Relaxed structures: Ta3VZr4C4N4

In Ta3VZr4C4N4, one Ta atom in 6 was replaced by Mo, W or Bi. All runs used one cell of 32 atoms, in which the atoms and the lattice relaxed.

Mo substituting for Ta in Ta3VZr4C4N4 (P3m1), 1 in 6, relaxed in PBEsol:
32
Lattice="5.2479 -0.0029 -3.0281 -5.2494 0 -3.0307 -0.0032 11.4401 0.0055" pbc="T T T"
C -2.633 0.1 -4.532
Ta -0.866 1.423 -4.525
Zr -0.878 4.295 -4.543
C -2.63 5.793 -4.537
Ta -0.868 7.138 -4.539
N -2.629 8.522 -4.538
Zr -0.878 10.009 -4.545
C -0.015 0.077 -3.004
Mo -3.504 1.412 -3.024
Ta 1.728 1.423 -3.028
N -0.008 2.786 -3.017
Zr -3.502 4.27 -3.027
Zr 1.748 4.295 -3.027
C -0.019 5.819 -2.997
Ta -3.507 7.137 -3.018
Ta 1.74 7.138 -3.033
N -0.007 8.506 -3.018
Zr -3.502 10.038 -3.026
Zr 1.75 10.009 -3.028
C -2.594 0.135 -1.526
V -0.868 1.394 -1.528
N -2.608 2.749 -1.509
N 2.624 2.781 -1.515
Zr -0.877 4.276 -1.512
C -2.597 5.822 -1.515
V -0.877 7.103 -1.511
N -2.616 8.493 -1.515
Zr -0.876 9.989 -1.513
C -0.006 0.135 -0.032
N -0.013 2.749 -0.011
C -0.015 5.822 -0.024
N -0.004 8.493 -0.008

W substituting for Ta in Ta3VZr4C4N4 (P3m1), 1 in 6, relaxed in PBEsol:
32
Lattice="5.2469 -0.0026 -3.0286 -5.2475 0 -3.0296 -0.0028 11.4492 0.0049" pbc="T T T"
C -2.636 0.103 -4.522
Ta -0.861 1.424 -4.521
N -2.631 2.779 -4.531
Zr -0.876 4.3 -4.543
C -2.627 5.8 -4.538
Ta -0.867 7.144 -4.537
N -2.627 8.527 -4.539
Zr -0.878 10.017 -4.546
C -0.015 0.076 -3.004
W -3.502 1.409 -3.023
Ta 1.723 1.424 -3.03
N -0.008 2.79 -3.016
Zr -3.5 4.286 -3.027
Zr 1.749 4.3 -3.027
C -0.019 5.822 -2.998
Ta -3.506 7.144 -3.017
Ta 1.739 7.144 -3.033
N -0.007 8.513 -3.018
Zr -3.5 10.034 -3.026
Zr 1.752 10.017 -3.028
C -2.6 0.135 -1.536
V -0.862 1.396 -1.536
N -2.615 2.75 -1.524
Zr -0.876 4.282 -1.513
C -2.595 5.829 -1.512
V -0.878 7.11 -1.51
N -2.614 8.499 -1.512
Zr -0.876 9.998 -1.512
C 0.006 0.135 -0.031
N 0.003 2.75 -0.012
C -0.016 5.829 -0.024
N -0.007 8.499 -0.007

Bi substituting for Ta in Ta3VZr4C4N4 (P3m1), 1 in 6, relaxed in PBEsol:
32
Lattice="5.3289 0.0028 -3.07 -5.3346 0 -3.0799 0.0031 11.4932 -0.0053" pbc="T T T"
Ta -0.921 1.463 -4.645
Zr -0.887 4.342 -4.608
Ta -0.875 7.177 -4.632
N -2.669 8.553 -4.616
Zr -0.877 10.054 -4.593
C 2.804 0.055 -4.414
N 2.779 2.904 -4.42
C 5.088 0.055 -3.096
Ta 1.816 1.463 -3.065
N -0.002 2.788 -3.077
N 5.105 2.904 -3.076
Zr -3.551 4.247 -3.089
Zr 1.767 4.342 -3.076
C -0.012 5.909 -3.059
Ta -3.554 7.13 -3.083
Ta 1.782 7.177 -3.098
N -0.001 8.509 -3.078
Zr -3.552 9.967 -3.088
Zr 1.749 10.054 -3.077
C -0.02 0.143 -3.046
Bi -3.579 1.327 -3.041
C 2.755 0.016 -1.691
N 2.767 2.934 -1.712
C -2.644 5.836 -1.56
V -0.87 7.14 -1.574
N -2.662 8.528 -1.57
Zr -0.877 10.013 -1.561
V -0.93 1.415 -1.468
Zr -0.887 4.316 -1.544
C 2.668 5.821 -1.54
C 0.005 5.836 -0.03
N 0.023 8.528 -0.02
